Relaxed structures: ZnZrO3

In ZnZrO3, every Zr atom was replaced by Ti or Hf. Each began in the structure of ZnZrO3, and the atoms and the lattice relaxed within its symmetry.

ZnZrO3 (Pnma), relaxed in OFR2 (VASP):
{"group": "Pnma", "cell": {"a": 5.391, "b": 7.919, "c": 5.338}, "sites": [["O", "4c", 0.0954, 0.75, 0.1244], ["O", "8d", 0.1675, 0.5711, 0.6634], ["Zn", "4c", 0.0253, 0.25, 0.5122], ["Zr", "4a", 0, 0, 0]]}

ZnZrO3 (Pnma), relaxed in optB88-vdW (SIESTA):
{"group": "Pnma", "cell": {"a": 5.456, "b": 7.96, "c": 5.394}, "sites": [["O", "4c", 0.0916, 0.75, 0.1254], ["O", "8d", 0.1694, 0.57, 0.6654], ["Zn", "4c", 0.0288, 0.25, 0.5095], ["Zr", "4a", 0, 0, 0]]}

ZnTiO3 (Pnma), unstable to distortion according to a learned potential, relaxed in r2SCAN (our DFT code):
{"group": "Pnma", "cell": {"a": 5.197, "b": 7.491, "c": 5.091}, "sites": [["O", "4c", 0.0643, 0.75, 0.1164], ["O", "8d", 0.1815, 0.5628, 0.6764], ["Ti", "4a", 0, 0, 0], ["Zn", "4c", 0.037, 0.25, 0.5013]]}

ZnTiO3 (Pnma), unstable to distortion according to a learned potential, relaxed in OFR2 (VASP):
{"group": "Pnma", "cell": {"a": 5.183, "b": 7.496, "c": 5.092}, "sites": [["O", "4c", 0.0653, 0.75, 0.1147], ["O", "8d", 0.1805, 0.5624, 0.6756], ["Ti", "4a", 0, 0, 0], ["Zn", "4c", 0.0362, 0.25, 0.5025]]}

ZnHfO3 (Pnma), relaxed in OFR2 (VASP):
{"group": "Pnma", "cell": {"a": 5.374, "b": 7.826, "c": 5.298}, "sites": [["Hf", "4a", 0, 0, 0], ["O", "4c", 0.0865, 0.75, 0.1231], ["O", "8d", 0.1702, 0.5691, 0.6661], ["Zn", "4c", 0.0273, 0.25, 0.5086]]}

ZnHfO3 (Pnma), relaxed in optB88-vdW (SIESTA):
{"group": "Pnma", "cell": {"a": 5.443, "b": 7.902, "c": 5.363}, "sites": [["Hf", "4a", 0, 0, 0], ["O", "4c", 0.0852, 0.75, 0.1241], ["O", "8d", 0.1715, 0.5686, 0.6675], ["Zn", "4c", 0.0304, 0.25, 0.5069]]}

ZnTiO3 (Pnma), held on the lattice of ZnZrO3, relaxed in r2SCAN (our DFT code):
{"group": "Pnma", "cell": {"a": 5.407, "b": 7.93, "c": 5.344}, "sites": [["O", "4c", 0.0009, 0.75, 0.1205], ["O", "8d", 0.1991, 0.5545, 0.6907], ["Ti", "4a", 0, 0, 0], ["Zn", "4c", 0.1021, 0.75, 0.4753]]}

ZnTiO3 (Pnma), held on the lattice of ZnZrO3, relaxed in PBEsol (our DFT code):
{"group": "Pnma", "cell": {"a": 5.385, "b": 7.905, "c": 5.328}, "sites": [["O", "4c", 0.0025, 0.75, 0.1198], ["O", "8d", 0.1983, 0.5542, 0.6905], ["Ti", "4a", 0, 0, 0], ["Zn", "4c", 0.1039, 0.75, 0.4743]]}

ZnTiO3 (Pnma), held on the lattice of ZnZrO3, relaxed in OFR2 (VASP):
{"group": "Pnma", "cell": {"a": 5.391, "b": 7.92, "c": 5.338}, "sites": [["O", "4c", 0.0029, 0.75, 0.1194], ["O", "8d", 0.1977, 0.5542, 0.6906], ["Ti", "4a", 0, 0, 0], ["Zn", "4c", 0.1016, 0.75, 0.475]]}
